Relaxed structures: SiO2

In SiO2, every Si atom was replaced by Ge, Sn, Hf or Ta. Each began in the structure of SiO2, and the atoms and the lattice relaxed within its symmetry.

SiO2 (P-3m1), relaxed in LDA (SIESTA):
{"group": "P-3m1", "cell": {"a": 2.662, "c": 4.404}, "sites": [["O", "2d", "1/3", "2/3", 0.2052], ["Si", "1a", 0, 0, 0]]}

GeO2 (P-3m1), relaxed in r2SCAN+D3(BJ) (our DFT code):
{"group": "P-3m1", "cell": {"a": 2.86, "c": 4.596}, "sites": [["Ge", "1a", 0, 0, 0], ["O", "2d", "1/3", "2/3", 0.2079]]}

GeO2 (P-3m1), relaxed in rVV10 (our DFT code):
{"group": "P-3m1", "cell": {"a": 2.93, "c": 4.559}, "sites": [["Ge", "1a", 0, 0, 0], ["O", "2d", "1/3", "2/3", 0.2143]]}

GeO2 (P-3m1), relaxed in HSE06+D3(BJ) (our DFT code):
{"group": "P-3m1", "cell": {"a": 2.849, "c": 4.538}, "sites": [["Ge", "1a", 0, 0, 0], ["O", "2d", "1/3", "2/3", 0.2088]]}

GeO2 (P-3m1), relaxed in LDA (SIESTA):
{"group": "P-3m1", "cell": {"a": 2.873, "c": 4.433}, "sites": [["Ge", "1a", 0, 0, 0], ["O", "2d", "1/3", "2/3", 0.2192]]}

SnO2 (P-3m1), relaxed in r2SCAN+D3(BJ) (our DFT code) (doubtful):
{"group": "P-3m1", "cell": {"a": 3.187, "c": 4.539}, "sites": [["O", "2d", "1/3", "2/3", 0.2179], ["Sn", "1a", 0, 0, 0]]}

SnO2 (P-3m1), relaxed in rVV10 (our DFT code):
{"group": "P-3m1", "cell": {"a": 3.256, "c": 4.482}, "sites": [["O", "2d", "1/3", "2/3", 0.2258], ["Sn", "1a", 0, 0, 0]]}

SnO2 (P-3m1), relaxed in HSE06+D3(BJ) (our DFT code):
{"group": "P-3m1", "cell": {"a": 3.17, "c": 4.469}, "sites": [["O", "2d", "1/3", "2/3", 0.2193], ["Sn", "1a", 0, 0, 0]]}

SnO2 (P-3m1), relaxed in LDA (SIESTA):
{"group": "P-3m1", "cell": {"a": 3.198, "c": 4.358}, "sites": [["O", "2d", "1/3", "2/3", 0.2306], ["Sn", "1a", 0, 0, 0]]}

HfO2 (P-3m1), relaxed in r2SCAN+D3(BJ) (our DFT code):
{"group": "P-3m1", "cell": {"a": 3.228, "c": 4.62}, "sites": [["Hf", "1a", 0, 0, 0], ["O", "2d", "1/3", "2/3", 0.2078]]}

HfO2 (P-3m1), relaxed in rVV10 (our DFT code):
{"group": "P-3m1", "cell": {"a": 3.271, "c": 4.572}, "sites": [["Hf", "1a", 0, 0, 0], ["O", "2d", "1/3", "2/3", 0.2127]]}

HfO2 (P-3m1), relaxed in rev-vdW-DF2 (VASP):
{"group": "P-3m1", "cell": {"a": 3.228, "c": 4.614}, "sites": [["Hf", "1a", 0, 0, 0], ["O", "2d", "1/3", "2/3", 0.2089]]}

HfO2 (P-3m1), relaxed in HSE06+D3(BJ) (our DFT code):
{"group": "P-3m1", "cell": {"a": 3.222, "c": 4.527}, "sites": [["Hf", "1a", 0, 0, 0], ["O", "2d", "1/3", "2/3", 0.2108]]}

HfO2 (P-3m1), relaxed in LDA (SIESTA):
{"group": "P-3m1", "cell": {"a": 3.187, "c": 4.524}, "sites": [["Hf", "1a", 0, 0, 0], ["O", "2d", "1/3", "2/3", 0.2109]]}

TaO2 (P-3m1), unstable to distortion according to a learned potential, relaxed in rev-vdW-DF2 (VASP):
{"group": "P-3m1", "cell": {"a": 3.039, "c": 4.728}, "sites": [["O", "2d", "1/3", "2/3", 0.2362], ["Ta", "1a", 0, 0, 0]]}

TaO2 (P-3m1), unstable to distortion according to a learned potential, relaxed in LDA (SIESTA):
{"group": "P-3m1", "cell": {"a": 2.992, "c": 4.594}, "sites": [["O", "2d", "1/3", "2/3", 0.2399], ["Ta", "1a", 0, 0, 0]]}
